Tetragonal HfCo4P2 from first principles

The starting structure is that of HfNi4As2 (P42/mnm), with Ni replaced by Co, and As replaced by P.

VASP relaxed the atoms and the lattice in PBE, with PBE PAW potentials (P, Co, Hf_pv), a 520 eV cutoff, Gaussian smearing of 0.1 eV and 4×4×8 k-points along the computed cell's own vectors. The spins are collinear and spin–orbit coupling is left out, so no moment has an orbital part. An atom's moment is the part within a sphere round it, so the atoms' moments needn't add up to the cell's. In a test, a search of spin orders like the one below ended with antiparallel spins for three in four known antiferromagnets, and with parallel ones for seven in eight ferromagnets.

Computing times, on virtual CPUs of a shared server
Method | k-points | Work | Runs | Total CPU time
PBE (VASP) | 4×4×8 | 1 cell of 14 atoms, relaxed | 5 | 8.1 h
A total includes any relaxation, mostly from another method's geometry, and further runs for band edges, spin states, other properties or references, whose cells and meshes can differ.

The PBE formation energy is against the pure elements, each relaxed by the same method, and has no fitted corrections. In a test on known compounds, such values lay typically 0.05 eV per atom from measured enthalpies, and over 0.18 in one case of ten. It doesn't show whether the crystal is stable against other compounds.

The crystal is tetragonal (P42/mnm). Its 14-atom cell in POSCAR format:
HfCo4P2
1.0
6.884 0 0
0 6.884 0
0 0 3.509
P Co Hf
4 8 2
Direct
0.7238 0.7238 0.5
0.2762 0.2762 0.5
0.7762 0.2238 0
0.2238 0.7762 0
0.1666 0.5785 0.5
0.8334 0.4215 0.5
0.3334 0.0785 0
0.6666 0.9215 0
0.5785 0.1666 0.5
0.4215 0.8334 0.5
0.0785 0.3334 0
0.9215 0.6666 0
0.5 0.5 0
0 0 0.5

Spin moments in μB, in the same order of atoms:
PBE: 0.00 0.00 0.00 0.00 0.29 0.29 0.29 0.29 0.29 0.29 0.29 0.29 0.01 0.01

Net spin moment of the 14-atom cell: PBE gives 2.30 μB
Formation energy: PBE gives −0.733 eV/atom
Volume: PBE gives 11.88 Å³ per atom

In PBE the state given has parallel spins, and no gap or one of under 0.1 eV. Its spins started with sizes of 2.5 μB on Co. The crystal was first relaxed from a start with parallel spins, and two other patterns of signs were then tried at that geometry. The first state is the one given. The nearest other had no atom with a moment of 0.1 μB or more, with a net moment of 0.00 μB for this cell, and lay 1 meV per atom of Co above it. So small a difference leaves the true order open. The relaxation kept the symmetry of the atoms and their starting spins. Any distortions of under 0.02 Å were then averaged out.